Relaxed structures: CrSi

In CrSi, every Cr atom was replaced by V, W or Re. Each began in the structure of CrSi, and the atoms and the lattice relaxed within its symmetry.

CrSi (P213), relaxed in vdW-DF3-opt2 (Quantum ESPRESSO):
{"group": "P2_13", "cell": {"a": 4.579}, "sites": [["Cr", "4a", 0.1125, 0.1125, 0.1125], ["Si", "4a", 0.0975, 0.5975, 0.9025]]}

CrSi (P213), relaxed in LAK (VASP):
{"group": "P2_13", "cell": {"a": 4.59}, "sites": [["Cr", "4a", 0.1132, 0.1132, 0.1132], ["Si", "4a", 0.0984, 0.5984, 0.9016]]}

CrSi (P213), relaxed in HSE06 (our DFT code):
{"group": "P2_13", "cell": {"a": 4.535}, "sites": [["Cr", "4a", 0.1142, 0.1142, 0.1142], ["Si", "4a", 0.0996, 0.5996, 0.9004]]}

CrSi (P213), relaxed in HSE12s (our DFT code):
{"group": "P2_13", "cell": {"a": 4.526}, "sites": [["Cr", "4a", 0.1156, 0.1156, 0.1156], ["Si", "4a", 0.0993, 0.5993, 0.9007]]}

VSi (P213), relaxed in vdW-DF3-opt2 (Quantum ESPRESSO):
{"group": "P2_13", "cell": {"a": 4.724}, "sites": [["Si", "4a", 0.097, 0.597, 0.903], ["V", "4a", 0.1112, 0.1112, 0.1112]]}

VSi (P213), relaxed in LAK (VASP):
{"group": "P2_13", "cell": {"a": 4.744}, "sites": [["Si", "4a", 0.0972, 0.5972, 0.9028], ["V", "4a", 0.1116, 0.1116, 0.1116]]}

VSi (P213), relaxed in HSE12s (our DFT code):
{"group": "P2_13", "cell": {"a": 4.674}, "sites": [["Si", "4a", 0.0971, 0.5971, 0.9029], ["V", "4a", 0.1129, 0.1129, 0.1129]]}

WSi (P213), relaxed in vdW-DF3-opt2 (Quantum ESPRESSO):
{"group": "P2_13", "cell": {"a": 4.877}, "sites": [["Si", "4a", 0.0976, 0.5976, 0.9024], ["W", "4a", 0.1128, 0.1128, 0.1128]]}

WSi (P213), relaxed in LAK (VASP):
{"group": "P2_13", "cell": {"a": 4.89}, "sites": [["Si", "4a", 0.0979, 0.5979, 0.9021], ["W", "4a", 0.1135, 0.1135, 0.1135]]}

WSi (P213), relaxed in HSE06 (our DFT code):
{"group": "P2_13", "cell": {"a": 4.851}, "sites": [["Si", "4a", 0.0985, 0.5985, 0.9015], ["W", "4a", 0.1135, 0.1135, 0.1135]]}

WSi (P213), relaxed in HSE12s (our DFT code):
{"group": "P2_13", "cell": {"a": 4.842}, "sites": [["Si", "4a", 0.0985, 0.5986, 0.9014], ["W", "4a", 0.1137, 0.1137, 0.1137]]}

ReSi (P213), relaxed in LDA (VASP):
{"group": "P2_13", "cell": {"a": 4.752}, "sites": [["Re", "4a", 0.1148, 0.1148, 0.1148], ["Si", "4a", 0.0946, 0.5946, 0.9054]]}

ReSi (P213), relaxed in vdW-DF3-opt2 (Quantum ESPRESSO):
{"group": "P2_13", "cell": {"a": 4.787}, "sites": [["Re", "4a", 0.1156, 0.1156, 0.1156], ["Si", "4a", 0.0944, 0.5944, 0.9056]]}

ReSi (P213), relaxed in LAK (VASP):
{"group": "P2_13", "cell": {"a": 4.791}, "sites": [["Re", "4a", 0.1168, 0.1168, 0.1168], ["Si", "4a", 0.0943, 0.5943, 0.9057]]}

ReSi (P213), relaxed in HSE06 (our DFT code):
{"group": "P2_13", "cell": {"a": 4.756}, "sites": [["Re", "4a", 0.1167, 0.1167, 0.1167], ["Si", "4a", 0.0946, 0.5946, 0.9054]]}

ReSi (P213), relaxed in HSE12s (our DFT code):
{"group": "P2_13", "cell": {"a": 4.744}, "sites": [["Re", "4a", 0.1167, 0.1167, 0.1167], ["Si", "4a", 0.0947, 0.5947, 0.9053]]}

WSi (P213), held on the lattice of CrSi, relaxed in LDA (VASP):
{"group": "P2_13", "cell": {"a": 4.526}, "sites": [["Si", "4a", 0.0985, 0.5985, 0.9015], ["W", "4a", 0.108, 0.108, 0.108]]}

WSi (P213), held on the lattice of CrSi, relaxed in vdW-DF3-opt2 (Quantum ESPRESSO):
{"group": "P2_13", "cell": {"a": 4.579}, "sites": [["Si", "4a", 0.0985, 0.5985, 0.9015], ["W", "4a", 0.1085, 0.1085, 0.1085]]}

WSi (P213), held on the lattice of CrSi, relaxed in LAK (VASP):
{"group": "P2_13", "cell": {"a": 4.59}, "sites": [["Si", "4a", 0.0989, 0.5989, 0.9011], ["W", "4a", 0.1091, 0.1091, 0.1091]]}

WSi (P213), held on the lattice of CrSi, relaxed in HSE06 (our DFT code):
{"group": "P2_13", "cell": {"a": 4.534}, "sites": [["Si", "4a", 0.0992, 0.5992, 0.9008], ["W", "4a", 0.1089, 0.1089, 0.1089]]}

WSi (P213), held on the lattice of CrSi, relaxed in HSE12s (our DFT code):
{"group": "P2_13", "cell": {"a": 4.526}, "sites": [["Si", "4a", 0.0992, 0.5992, 0.9008], ["W", "4a", 0.109, 0.109, 0.109]]}
